Relaxed structures: RbVF3

In RbVF3, one V atom in 8 was replaced by Sn or W. All runs used one cell of 40 atoms, in which the atoms and the lattice relaxed.

RbVF3 (Pm-3m), spin-polarized, relaxed in PBEsol (GPAW):
{"group": "Pm-3m", "cell": {"a": 4.148}, "sites": [["F", "3c", 0, 0.5, 0.5], ["Rb", "1a", 0, 0, 0], ["V", "1b", 0.5, 0.5, 0.5]]}

Sn substituting for V in RbVF3 (Pm-3m), 1 in 8, spin-polarized, relaxed in PBEsol (GPAW):
{"group": "Pm-3m", "cell": {"a": 8.44}, "sites": [["F", "6e", 0, 0, 0.2656], ["F", "6f", 0.2508, 0.5, 0.5], ["F", "12h", 0, 0.2513, 0.5], ["Rb", "8g", 0.2539, 0.2539, 0.2539], ["Sn", "1a", 0, 0, 0], ["V", "1b", 0.5, 0.5, 0.5], ["V", "3c", 0, 0.5, 0.5], ["V", "3d", 0, 0, 0.5]]}

W substituting for V in RbVF3 (Pm-3m), 1 in 8, spin-polarized, relaxed in PBEsol (GPAW):
{"group": "Pm-3m", "cell": {"a": 8.34}, "sites": [["F", "6e", 0, 0, 0.2525], ["F", "6f", 0.2501, 0.5, 0.5], ["F", "12h", 0, 0.2505, 0.5], ["Rb", "8g", 0.2515, 0.2515, 0.2515], ["V", "1b", 0.5, 0.5, 0.5], ["V", "3c", 0, 0.5, 0.5], ["V", "3d", 0, 0, 0.5], ["W", "1a", 0, 0, 0]]}
